Relaxed structures: Co2AgPd

A uniaxial stress strained Co2AgPd along [001]. Positive strain is tensile. Indices refer to the conventional cell of the ordered crystal (P2/m). On the hexagonal axes of the simpler crystal in which Pd and Ag aren't told apart, [001] is of the type <10-10>. The atoms and the rest of the lattice relaxed, so that the only stress is the imposed one.

Co2AgPd (P2/m), -0.5% uniaxial strain along [001], spin-polarized, relaxed in PBEsol (VASP):
{"group": "P2/m", "cell": {"a": 4.573, "b": 2.662, "c": 4.581, "beta": 109.19}, "sites": [["Ag", "1g", 0.5, 0, 0.5], ["Co", "1a", 0, 0, 0], ["Co", "1f", 0, 0.5, 0.5], ["Pd", "1e", 0.5, 0.5, 0]]}

Co2AgPd (P2/m), +0.5% uniaxial strain along [001], spin-polarized, relaxed in PBEsol (VASP):
{"group": "P2/m", "cell": {"a": 4.579, "b": 2.65, "c": 4.627, "beta": 109.74}, "sites": [["Ag", "1g", 0.5, 0, 0.5], ["Co", "1a", 0, 0, 0], ["Co", "1f", 0, 0.5, 0.5], ["Pd", "1e", 0.5, 0.5, 0]]}

Co2AgPd (P2/m), +1% uniaxial strain along [001], spin-polarized, relaxed in PBEsol (VASP):
{"group": "P2/m", "cell": {"a": 4.582, "b": 2.644, "c": 4.65, "beta": 110.0}, "sites": [["Ag", "1g", 0.5, 0, 0.5], ["Co", "1a", 0, 0, 0], ["Co", "1f", 0, 0.5, 0.5], ["Pd", "1e", 0.5, 0.5, 0]]}

Co2AgPd (P2/m), +1% uniaxial strain along [001], other dimensions held, spin-polarized, relaxed in PBEsol (VASP):
{"group": "P2/m", "cell": {"a": 4.581, "b": 2.656, "c": 4.65, "beta": 109.63}, "sites": [["Ag", "1g", 0.5, 0, 0.5], ["Co", "1a", 0, 0, 0], ["Co", "1f", 0, 0.5, 0.5], ["Pd", "1e", 0.5, 0.5, 0]]}
